Relaxed structures: Ga3Al3PSb5

In Ga3Al3PSb5, one Sb atom in 10 (site 4 of 5) was replaced by As, Sn or Te. All runs used one cell of 24 atoms, in which the atoms and the lattice relaxed.

Ga3Al3PSb5 (Pmm2), relaxed in r2SCAN:
{"group": "Pmm2", "cell": {"a": 4.275, "b": 4.277, "c": 18.12}, "sites": [["Al", "1a", 0, 0, 0.0028], ["Al", "1d", 0.5, 0.5, 0.1765], ["Al", "1d", 0.5, 0.5, 0.8291], ["Ga", "1a", 0, 0, 0.3482], ["Ga", "1a", 0, 0, 0.6567], ["Ga", "1d", 0.5, 0.5, 0.4865], ["P", "1c", 0.5, 0, 0.4174], ["Sb", "1b", 0, 0.5, 0.2628], ["Sb", "1b", 0, 0.5, 0.5717], ["Sb", "1b", 0, 0.5, 0.916], ["Sb", "1c", 0.5, 0, 0.0896], ["Sb", "1c", 0.5, 0, 0.7425]]}

Ga3Al3PSb5 (Pmm2), relaxed in PBEsol:
{"group": "Pmm2", "cell": {"a": 4.262, "b": 4.264, "c": 18.046}, "sites": [["Al", "1a", 0, 0, 0.0029], ["Al", "1d", 0.5, 0.5, 0.1768], ["Al", "1d", 0.5, 0.5, 0.8289], ["Ga", "1a", 0, 0, 0.3487], ["Ga", "1a", 0, 0, 0.6564], ["Ga", "1d", 0.5, 0.5, 0.4862], ["P", "1c", 0.5, 0, 0.4175], ["Sb", "1b", 0, 0.5, 0.2633], ["Sb", "1b", 0, 0.5, 0.5714], ["Sb", "1b", 0, 0.5, 0.9159], ["Sb", "1c", 0.5, 0, 0.0898], ["Sb", "1c", 0.5, 0, 0.7421]]}

Ga3Al3PSb5 (Pmm2), relaxed in r2SCAN+rVV10:
{"group": "Pmm2", "cell": {"a": 4.259, "b": 4.262, "c": 18.054}, "sites": [["Al", "1a", 0, 0, 0.0028], ["Al", "1d", 0.5, 0.5, 0.1767], ["Al", "1d", 0.5, 0.5, 0.8289], ["Ga", "1a", 0, 0, 0.3486], ["Ga", "1a", 0, 0, 0.6565], ["Ga", "1d", 0.5, 0.5, 0.4864], ["P", "1c", 0.5, 0, 0.4176], ["Sb", "1b", 0, 0.5, 0.2632], ["Sb", "1b", 0, 0.5, 0.5715], ["Sb", "1b", 0, 0.5, 0.9159], ["Sb", "1c", 0.5, 0, 0.0898], ["Sb", "1c", 0.5, 0, 0.7421]]}

As substituting for Sb (site 4 of 5) in Ga3Al3PSb5 (Pmm2), 1 in 10, relaxed in r2SCAN:
24
Lattice="-4.2463 4.2472 0 -4.2463 -4.2472 0 4.2463 0 17.9998" pbc="T T T"
Sb -2.123 0 1.543
Sb -6.37 0 1.607
Al -2.123 -2.103 3.158
Al -2.123 2.103 3.158
Sb -4.246 -2.124 4.733
Sb -4.246 2.124 4.733
Ga -4.262 0 6.29
Ga 0.016 0 6.29
P -2.123 0 7.526
P -6.37 0 7.575
Ga -2.123 -2.092 8.81
Ga -2.123 2.092 8.81
Sb 0 -2.124 10.363
Sb 0 2.124 10.363
Ga -4.335 0 11.914
Ga 0.088 0 11.914
Sb -2.123 0 13.38
As 2.123 0 13.368
Al -2.123 -2.232 14.828
Al -2.123 2.232 14.828
Sb 0 -2.124 16.411
Sb 0 2.124 16.411
Al -4.213 0 17.992
Al -0.033 0 17.992

As substituting for Sb (site 4 of 5) in Ga3Al3PSb5 (Pmm2), 1 in 10, relaxed in PBEsol:
24
Lattice="-4.2337 4.2353 0 -4.2337 -4.2353 0 4.2337 0 17.9322" pbc="T T T"
Sb -2.117 0 1.532
Sb -6.35 0 1.612
Al -2.117 -2.091 3.151
Al -2.117 2.091 3.151
Sb -4.234 -2.118 4.722
Sb -4.234 2.118 4.722
Ga -4.252 0 6.274
Ga 0.019 0 6.274
P -2.117 0 7.495
P -6.35 0 7.552
Ga -2.117 -2.086 8.772
Ga -2.117 2.086 8.772
Sb 0 -2.118 10.32
Sb 0 2.118 10.32
Ga -4.32 0 11.864
Ga 0.087 0 11.864
Sb -2.117 0 13.327
As 2.117 0 13.307
Al -2.117 -2.228 14.77
Al -2.117 2.228 14.77
Sb 0 -2.118 16.348
Sb 0 2.118 16.348
Al -4.195 0 17.925
Al -0.039 0 17.925

As substituting for Sb (site 4 of 5) in Ga3Al3PSb5 (Pmm2), 1 in 10, relaxed in r2SCAN+rVV10:
24
Lattice="-4.2311 4.2324 0 -4.2311 -4.2324 0 4.2311 0 17.9354" pbc="T T T"
Sb -2.116 0 1.536
Sb -6.347 0 1.606
Al -2.116 -2.094 3.151
Al -2.116 2.094 3.151
Sb -4.231 -2.116 4.722
Sb -4.231 2.116 4.722
Ga -4.249 0 6.273
Ga 0.017 0 6.273
P -2.116 0 7.499
P -6.347 0 7.553
Ga -2.116 -2.084 8.777
Ga -2.116 2.084 8.777
Sb 0 -2.116 10.324
Sb 0 2.116 10.324
Ga -4.32 0 11.868
Ga 0.089 0 11.868
Sb -2.116 0 13.327
As 2.116 0 13.314
Al -2.116 -2.225 14.771
Al -2.116 2.225 14.771
Sb 0 -2.116 16.349
Sb 0 2.116 16.349
Al -4.196 0 17.927
Al -0.035 0 17.927

Sn substituting for Sb (site 4 of 5) in Ga3Al3PSb5 (Pmm2), 1 in 10, spin-polarized, relaxed in r2SCAN:
24
Lattice="-4.2613 4.231 0 -4.2613 -4.231 0 4.2613 0 18.3871" pbc="T T T"
Al -4.25 0 0.087
Al -0.011 0 0.087
Sb -6.392 0 1.652
Sb -2.131 0 1.676
Al -2.131 -2.122 3.26
Al -2.131 2.122 3.26
Sb -4.261 -2.116 4.828
Sb -4.261 2.116 4.828
Ga -4.257 0 6.396
Ga -0.004 0 6.396
P -6.392 0 7.646
P -2.131 0 7.661
Ga -2.131 -2.123 8.919
Ga -2.131 2.123 8.919
Sb 0 -2.116 10.484
Sb 0 2.116 10.484
Ga -4.303 0 12.064
Ga 0.042 0 12.064
Sb -2.131 0 13.606
Sn 2.131 0 13.633
Al -2.131 -2.118 15.285
Al -2.131 2.118 15.285
Sb 0 -2.116 16.869
Sb 0 2.116 16.869

Sn substituting for Sb (site 4 of 5) in Ga3Al3PSb5 (Pmm2), 1 in 10, spin-polarized, relaxed in PBEsol:
24
Lattice="-4.2452 4.2134 0 -4.2452 -4.2134 0 4.2452 0 18.3365" pbc="T T T"
Al -4.231 0 0.088
Al -0.014 0 0.088
Sb -6.368 0 1.646
Sb -2.123 0 1.678
Al -2.123 -2.116 3.256
Al -2.123 2.116 3.256
Sb -4.245 -2.107 4.823
Sb -4.245 2.107 4.823
Ga -4.24 0 6.387
Ga -0.006 0 6.387
P -6.368 0 7.625
P -2.123 0 7.643
Ga -2.123 -2.115 8.889
Ga -2.123 2.115 8.889
Sb 0 -2.107 10.451
Sb 0 2.107 10.451
Ga -4.288 0 12.027
Ga 0.042 0 12.027
Sb -2.123 0 13.561
Sn 2.123 0 13.592
Al -2.123 -2.109 15.238
Al -2.123 2.109 15.238
Sb 0 -2.107 16.82
Sb 0 2.107 16.82

Sn substituting for Sb (site 4 of 5) in Ga3Al3PSb5 (Pmm2), 1 in 10, spin-polarized, relaxed in r2SCAN+rVV10:
24
Lattice="-4.245 4.2137 0 -4.245 -4.2137 0 4.245 0 18.3296" pbc="T T T"
Al -4.233 0 0.087
Al -0.012 0 0.087
Sb -6.368 0 1.648
Sb -2.123 0 1.674
Al -2.123 -2.114 3.254
Al -2.123 2.114 3.254
Sb -4.245 -2.107 4.819
Sb -4.245 2.107 4.819
Ga -4.24 0 6.382
Ga -0.005 0 6.382
P -6.368 0 7.624
P -2.123 0 7.64
Ga -2.123 -2.114 8.89
Ga -2.123 2.114 8.89
Sb 0 -2.107 10.449
Sb 0 2.107 10.449
Ga -4.286 0 12.022
Ga 0.041 0 12.022
Sb -2.123 0 13.557
Sn 2.123 0 13.585
Al -2.123 -2.11 15.233
Al -2.123 2.11 15.233
Sb 0 -2.107 16.813
Sb 0 2.107 16.813

Te substituting for Sb (site 4 of 5) in Ga3Al3PSb5 (Pmm2), 1 in 10, relaxed in r2SCAN:
24
Lattice="-4.2958 4.3338 0 -4.2958 -4.3338 0 4.2958 0 17.9649" pbc="T T T"
Al -4.302 0 0.09
Al 0.006 0 0.09
Sb -6.444 0 1.649
Sb -2.148 0 1.638
Al -2.148 -2.164 3.215
Al -2.148 2.164 3.215
Sb -4.296 -2.167 4.759
Sb -4.296 2.167 4.759
Ga -4.299 0 6.299
Ga 0.003 0 6.299
P -6.444 0 7.523
P -2.148 0 7.515
Ga -2.148 -2.161 8.634
Ga -2.148 2.161 8.634
Sb 0 -2.167 10.211
Sb 0 2.167 10.211
Ga -4.212 0 11.681
Ga -0.084 0 11.681
Sb -2.148 0 13.343
Te 2.148 0 13.351
Al -2.148 -2.135 14.931
Al -2.148 2.135 14.931
Sb 0 -2.167 16.478
Sb 0 2.167 16.478

Te substituting for Sb (site 4 of 5) in Ga3Al3PSb5 (Pmm2), 1 in 10, relaxed in PBEsol:
24
Lattice="-4.2853 4.3183 0 -4.2853 -4.3183 0 4.2853 0 17.8796" pbc="T T T"
Al -4.294 0 0.093
Al 0.009 0 0.093
Sb -2.143 0 1.633
Sb -6.428 0 1.651
Al -2.143 -2.154 3.208
Al -2.143 2.154 3.208
Sb -4.285 -2.159 4.749
Sb -4.285 2.159 4.749
Ga -4.29 0 6.281
Ga 0.005 0 6.281
P -6.428 0 7.489
P -2.143 0 7.475
Ga -2.143 -2.152 8.586
Ga -2.143 2.152 8.586
Sb 0 -2.159 10.15
Sb 0 2.159 10.15
Ga -4.207 0 11.619
Ga -0.078 0 11.619
Sb -2.143 0 13.269
Te 2.143 0 13.271
Al -2.143 -2.129 14.856
Al -2.143 2.129 14.856
Sb 0 -2.159 16.4
Sb 0 2.159 16.4

Te substituting for Sb (site 4 of 5) in Ga3Al3PSb5 (Pmm2), 1 in 10, relaxed in r2SCAN+rVV10:
24
Lattice="-4.28 4.3214 0 -4.28 -4.3214 0 4.28 0 17.8689" pbc="T T T"
Al -4.287 0 0.088
Al 0.007 0 0.088
Sb -6.42 0 1.645
Sb -2.14 0 1.63
Al -2.14 -2.157 3.203
Al -2.14 2.157 3.203
Sb -4.28 -2.161 4.743
Sb -4.28 2.161 4.743
Ga -4.283 0 6.273
Ga 0.003 0 6.273
P -6.42 0 7.49
P -2.14 0 7.48
Ga -2.14 -2.155 8.586
Ga -2.14 2.155 8.586
Sb 0 -2.161 10.154
Sb 0 2.161 10.154
Ga -4.198 0 11.614
Ga -0.082 0 11.614
Sb -2.14 0 13.265
Te 2.14 0 13.268
Al -2.14 -2.13 14.843
Al -2.14 2.13 14.843
Sb 0 -2.161 16.386
Sb 0 2.161 16.386
